Relaxed structures: Fe3Pt

In Fe3Pt, one Fe atom in 24 was replaced by Ga, As or Ag. All runs used one cell of 32 atoms, in which the atoms and the lattice relaxed.

Ga substituting for Fe in Fe3Pt (Pm-3m), 1 in 24, spin-polarized, relaxed in PBEsol:
{"group": "P4/mmm", "cell": {"a": 7.317, "c": 7.416}, "sites": [["Fe", "1b", 0, 0, 0.5], ["Fe", "1c", 0.5, 0.5, 0], ["Fe", "1d", 0.5, 0.5, 0.5], ["Fe", "2e", 0, 0.5, 0.5], ["Fe", "2f", 0, 0.5, 0], ["Fe", "8s", 0, 0.2538, 0.2525], ["Fe", "8t", 0.2509, 0.5, 0.2509], ["Ga", "1a", 0, 0, 0], ["Pt", "4j", 0.2506, 0.2506, 0], ["Pt", "4k", 0.2504, 0.2504, 0.5]]}

Ga substituting for Fe in Fe3Pt (Pm-3m), 1 in 24, spin-polarized, relaxed in r2SCAN (doubtful: the cells may differ in a second way, such as a distortion that only some of them made, so their differences needn't come from the stated change):
{"group": "P4/mmm", "cell": {"a": 7.284, "c": 7.935}, "sites": [["Fe", "1b", 0, 0, 0.5], ["Fe", "1c", 0.5, 0.5, 0], ["Fe", "1d", 0.5, 0.5, 0.5], ["Fe", "2e", 0, 0.5, 0.5], ["Fe", "2f", 0, 0.5, 0], ["Fe", "8s", 0, 0.2503, 0.2509], ["Fe", "8t", 0.2502, 0.5, 0.2509], ["Ga", "1a", 0, 0, 0], ["Pt", "4j", 0.2498, 0.2498, 0], ["Pt", "4k", 0.2496, 0.2496, 0.5]]}

Ga substituting for Fe in Fe3Pt (Pm-3m), 1 in 24, spin-polarized, relaxed in HSE06 (doubtful: the cells may differ in a second way, such as a distortion that only some of them made, so their differences needn't come from the stated change):
{"group": "P4/mmm", "cell": {"a": 7.311, "c": 8.199}, "sites": [["Fe", "1b", 0, 0, 0.5], ["Fe", "1c", 0.5, 0.5, 0], ["Fe", "1d", 0.5, 0.5, 0.5], ["Fe", "2e", 0, 0.5, 0.5], ["Fe", "2f", 0, 0.5, 0], ["Fe", "8s", 0, 0.2521, 0.2501], ["Fe", "8t", 0.2506, 0.5, 0.251], ["Ga", "1a", 0, 0, 0], ["Pt", "4j", 0.25, 0.25, 0], ["Pt", "4k", 0.249, 0.249, 0.5]]}

As substituting for Fe in Fe3Pt (Pm-3m), 1 in 24, spin-polarized, relaxed in PBEsol:
{"group": "P4/mmm", "cell": {"a": 7.311, "c": 7.442}, "sites": [["As", "1a", 0, 0, 0], ["Fe", "1b", 0, 0, 0.5], ["Fe", "1c", 0.5, 0.5, 0], ["Fe", "1d", 0.5, 0.5, 0.5], ["Fe", "2e", 0, 0.5, 0.5], ["Fe", "2f", 0, 0.5, 0], ["Fe", "8s", 0, 0.2536, 0.2527], ["Fe", "8t", 0.2496, 0.5, 0.2519], ["Pt", "4j", 0.2527, 0.2527, 0], ["Pt", "4k", 0.2501, 0.2501, 0.5]]}

As substituting for Fe in Fe3Pt (Pm-3m), 1 in 24, spin-polarized, relaxed in r2SCAN (doubtful: the cells may differ in a second way, such as a distortion that only some of them made, so their differences needn't come from the stated change):
{"group": "P4/mmm", "cell": {"a": 7.301, "c": 7.929}, "sites": [["As", "1a", 0, 0, 0], ["Fe", "1b", 0, 0, 0.5], ["Fe", "1c", 0.5, 0.5, 0], ["Fe", "1d", 0.5, 0.5, 0.5], ["Fe", "2e", 0, 0.5, 0.5], ["Fe", "2f", 0, 0.5, 0], ["Fe", "8s", 0, 0.2504, 0.2516], ["Fe", "8t", 0.2492, 0.5, 0.2513], ["Pt", "4j", 0.252, 0.252, 0], ["Pt", "4k", 0.2498, 0.2498, 0.5]]}

As substituting for Fe in Fe3Pt (Pm-3m), 1 in 24, spin-polarized, relaxed in HSE06 (doubtful):
{"group": "P4/mmm", "cell": {"a": 7.328, "c": 8.218}, "sites": [["As", "1a", 0, 0, 0], ["Fe", "1b", 0, 0, 0.5], ["Fe", "1c", 0.5, 0.5, 0], ["Fe", "1d", 0.5, 0.5, 0.5], ["Fe", "2e", 0, 0.5, 0.5], ["Fe", "2f", 0, 0.5, 0], ["Fe", "8s", 0, 0.2527, 0.2503], ["Fe", "8t", 0.2492, 0.5, 0.2514], ["Pt", "4j", 0.2522, 0.2522, 0], ["Pt", "4k", 0.2489, 0.2489, 0.5]]}

Ag substituting for Fe in Fe3Pt (Pm-3m), 1 in 24, spin-polarized, relaxed in PBEsol:
{"group": "P4/mmm", "cell": {"a": 7.379, "c": 7.377}, "sites": [["Ag", "1a", 0, 0, 0], ["Fe", "1b", 0, 0, 0.5], ["Fe", "1c", 0.5, 0.5, 0], ["Fe", "1d", 0.5, 0.5, 0.5], ["Fe", "2e", 0, 0.5, 0.5], ["Fe", "2f", 0, 0.5, 0], ["Fe", "8s", 0, 0.2602, 0.2511], ["Fe", "8t", 0.2544, 0.5, 0.253], ["Pt", "4j", 0.2555, 0.2555, 0], ["Pt", "4k", 0.2495, 0.2495, 0.5]]}

Ag substituting for Fe in Fe3Pt (Pm-3m), 1 in 24, spin-polarized, relaxed in r2SCAN (doubtful: the cells may differ in a second way, such as a distortion that only some of them made, so their differences needn't come from the stated change):
{"group": "P4/mmm", "cell": {"a": 7.412, "c": 7.741}, "sites": [["Ag", "1a", 0, 0, 0], ["Fe", "1b", 0, 0, 0.5], ["Fe", "1c", 0.5, 0.5, 0], ["Fe", "1d", 0.5, 0.5, 0.5], ["Fe", "2e", 0, 0.5, 0.5], ["Fe", "2f", 0, 0.5, 0], ["Fe", "8s", 0, 0.262, 0.2488], ["Fe", "8t", 0.255, 0.5, 0.2532], ["Pt", "4j", 0.2561, 0.2561, 0], ["Pt", "4k", 0.2486, 0.2486, 0.5]]}

Ag substituting for Fe in Fe3Pt (Pm-3m), 1 in 24, spin-polarized, relaxed in HSE06 (doubtful: the cells may differ in a second way, such as a distortion that only some of them made, so their differences needn't come from the stated change):
{"group": "P4/mmm", "cell": {"a": 7.448, "c": 7.926}, "sites": [["Ag", "1a", 0, 0, 0], ["Fe", "1b", 0, 0, 0.5], ["Fe", "1c", 0.5, 0.5, 0], ["Fe", "1d", 0.5, 0.5, 0.5], ["Fe", "2e", 0, 0.5, 0.5], ["Fe", "2f", 0, 0.5, 0], ["Fe", "8s", 0, 0.2625, 0.2482], ["Fe", "8t", 0.2574, 0.5, 0.2533], ["Pt", "4j", 0.2563, 0.2563, 0], ["Pt", "4k", 0.2478, 0.2478, 0.5]]}
